Relaxed structures: CaFeN3

In CaFeN3, every Fe atom was replaced by Ru or Os. Each began in the structure of CaFeN3, and the atoms and the lattice relaxed within its symmetry.

CaFeN3 (Cmcm), unstable to distortion according to a learned potential, relaxed in PBEsol (GPAW):
{"group": "Cmcm", "cell": {"a": 3.907, "b": 11.317, "c": 5.485}, "sites": [["Ca", "4c", 0, 0.3821, 0.75], ["Fe", "4c", 0, 0.0941, 0.75], ["N", "4a", 0, 0, 0], ["N", "8g", 0.1572, 0.2966, 0.25]]}

CaRuN3 (Cmcm), unstable to distortion according to a learned potential, relaxed in PBEsol (GPAW):
{"group": "Cmcm", "cell": {"a": 3.947, "b": 11.782, "c": 5.742}, "sites": [["Ca", "4c", 0, 0.3852, 0.75], ["N", "4a", 0, 0, 0], ["N", "8g", 0.1564, 0.2823, 0.25], ["Ru", "4c", 0, 0.0991, 0.75]]}

CaOsN3 (Cmcm), unstable to distortion according to a learned potential, relaxed in PBEsol (GPAW):
{"group": "Cmcm", "cell": {"a": 3.923, "b": 12.032, "c": 5.672}, "sites": [["Ca", "4c", 0, 0.3804, 0.75], ["N", "4a", 0, 0, 0], ["N", "8g", 0.1599, 0.284, 0.25], ["Os", "4c", 0, 0.0987, 0.75]]}

CaRuN3 (Cmcm), held on the lattice of CaFeN3, relaxed in r2SCAN (VASP):
{"group": "Cmcm", "cell": {"a": 3.906, "b": 11.432, "c": 5.506}, "sites": [["Ca", "4c", 0, 0.3949, 0.75], ["N", "4a", 0, 0, 0], ["N", "8g", 0.1572, 0.2722, 0.25], ["Ru", "4c", 0, 0.1064, 0.75]]}

CaRuN3 (Cmcm), held on the lattice of CaFeN3, relaxed in PBEsol (GPAW):
{"group": "Cmcm", "cell": {"a": 3.906, "b": 11.319, "c": 5.486}, "sites": [["Ca", "4c", 0, 0.3948, 0.75], ["N", "4a", 0, 0, 0], ["N", "8g", 0.1568, 0.2721, 0.25], ["Ru", "4c", 0, 0.1068, 0.75]]}
